Relaxed structures: BSe

Hydrostatic pressure was applied to BSe. The atoms and the lattice relaxed at each pressure.

BSe (R-3m), relaxed in PBEsol+D3(BJ) (SIESTA):
{"group": "R-3m", "cell": {"a": 3.247, "c": 20.335}, "sites": [["B", "6c", 0, 0, 0.0418], ["Se", "6c", 0, 0, 0.2458]]}

BSe (R-3m), at 0.5 GPa, relaxed in r2SCAN+D3(BJ) (VASP):
{"group": "R-3m", "cell": {"a": 3.247, "c": 20.949}, "sites": [["B", "6c", 0, 0, 0.0401], ["Se", "6c", 0, 0, 0.2494]]}

BSe (R-3m), at 0.5 GPa, relaxed in rev-vdW-DF2 (Quantum ESPRESSO):
{"group": "R-3m", "cell": {"a": 3.262, "c": 20.948}, "sites": [["B", "6c", 0, 0, 0.04], ["Se", "6c", 0, 0, 0.2488]]}

BSe (R-3m), at 0.5 GPa, relaxed in HSE06+D3(BJ) (VASP):
{"group": "R-3m", "cell": {"a": 3.213, "c": 20.417}, "sites": [["B", "6c", 0, 0, 0.041], ["Se", "6c", 0, 0, 0.2479]]}

BSe (R-3m), at 1 GPa, relaxed in r2SCAN+D3(BJ) (VASP):
{"group": "R-3m", "cell": {"a": 3.242, "c": 20.746}, "sites": [["B", "6c", 0, 0, 0.0404], ["Se", "6c", 0, 0, 0.2487]]}

BSe (R-3m), at 1 GPa, relaxed in HSE06+D3(BJ) (VASP):
{"group": "R-3m", "cell": {"a": 3.209, "c": 20.27}, "sites": [["B", "6c", 0, 0, 0.0413], ["Se", "6c", 0, 0, 0.2473]]}

BSe (R-3m), at 1.5 GPa, relaxed in r2SCAN+D3(BJ) (VASP):
{"group": "R-3m", "cell": {"a": 3.238, "c": 20.576}, "sites": [["B", "6c", 0, 0, 0.0407], ["Se", "6c", 0, 0, 0.2481]]}

BSe (R-3m), at 1.5 GPa, relaxed in rev-vdW-DF2 (Quantum ESPRESSO):
{"group": "R-3m", "cell": {"a": 3.253, "c": 20.559}, "sites": [["B", "6c", 0, 0, 0.0407], ["Se", "6c", 0, 0, 0.2473]]}

BSe (R-3m), at 1.5 GPa, relaxed in HSE06+D3(BJ) (VASP):
{"group": "R-3m", "cell": {"a": 3.205, "c": 20.133}, "sites": [["B", "6c", 0, 0, 0.0415], ["Se", "6c", 0, 0, 0.2468]]}

BSe (R-3m), at 1.5 GPa, relaxed in PBEsol+D3(BJ) (SIESTA):
{"group": "R-3m", "cell": {"a": 3.234, "c": 19.953}, "sites": [["B", "6c", 0, 0, 0.0424], ["Se", "6c", 0, 0, 0.2443]]}
